Relaxed structures: Ga5N2Sb2As

In Ga5N2Sb2As, every Ga atom was replaced by B, Al or In. Each began in the structure of Ga5N2Sb2As, and the atoms and the lattice relaxed within its symmetry.

Al5N2Sb2As (C2), held on the lattice of Ga5N2Sb2As, relaxed in PBEsol (VASP):
{"group": "C2", "cell": {"a": 11.803, "b": 5.329, "c": 8.411, "beta": 133.97}, "sites": [["Al", "2b", 0, 0.468, 0.5], ["Al", "4c", 0.1575, 0.1101, 0.3654], ["Al", "4c", 0.2075, 0.6631, 0.1576], ["As", "2a", 0, 0.3442, 0], ["N", "4c", 0.199, 0.3491, 0.5789], ["Sb", "4c", 0.0877, 0.8467, 0.7763]]}
